Relaxed structures: Ru2Al3

In Ru2Al3, every Al atom was replaced by Ti or Ge. Each began in the structure of Ru2Al3, and the atoms and the lattice relaxed within its symmetry.

Ru2Ti3 (I4/mmm), relaxed in PBE (VASP):
{"group": "I4/mmm", "cell": {"a": 3.085, "c": 15.746}, "sites": [["Ru", "4e", 0, 0, 0.4017], ["Ti", "2a", 0, 0, 0], ["Ti", "4e", 0, 0, 0.1938]]}

Ru2Ti3 (I4/mmm), relaxed in r2SCAN (our DFT code):
{"group": "I4/mmm", "cell": {"a": 3.072, "c": 15.698}, "sites": [["Ru", "4e", 0, 0, 0.402], ["Ti", "2a", 0, 0, 0], ["Ti", "4e", 0, 0, 0.1935]]}

Ru2Ge3 (I4/mmm), spin-polarized, unstable to distortion according to a learned potential, relaxed in PBEsol (our DFT code):
{"group": "I4/mmm", "cell": {"a": 3.185, "c": 14.092}, "sites": [["Ge", "2a", 0, 0, 0], ["Ge", "4e", 0, 0, 0.1947], ["Ru", "4e", 0, 0, 0.3901]]}

Ru2Ti3 (I4/mmm), held on the lattice of Ru2Al3, relaxed in PBEsol (our DFT code):
{"group": "I4/mmm", "cell": {"a": 3.075, "c": 14.239}, "sites": [["Ru", "4e", 0, 0, 0.3995], ["Ti", "2a", 0, 0, 0], ["Ti", "4e", 0, 0, 0.1962]]}

Ru2Ti3 (I4/mmm), held on the lattice of Ru2Al3, relaxed in PBE (VASP):
{"group": "I4/mmm", "cell": {"a": 3.104, "c": 14.343}, "sites": [["Ru", "4e", 0, 0, 0.3995], ["Ti", "2a", 0, 0, 0], ["Ti", "4e", 0, 0, 0.1961]]}

Ru2Ti3 (I4/mmm), held on the lattice of Ru2Al3, relaxed in r2SCAN (our DFT code):
{"group": "I4/mmm", "cell": {"a": 3.078, "c": 14.268}, "sites": [["Ru", "4e", 0, 0, 0.3996], ["Ti", "2a", 0, 0, 0], ["Ti", "4e", 0, 0, 0.1959]]}
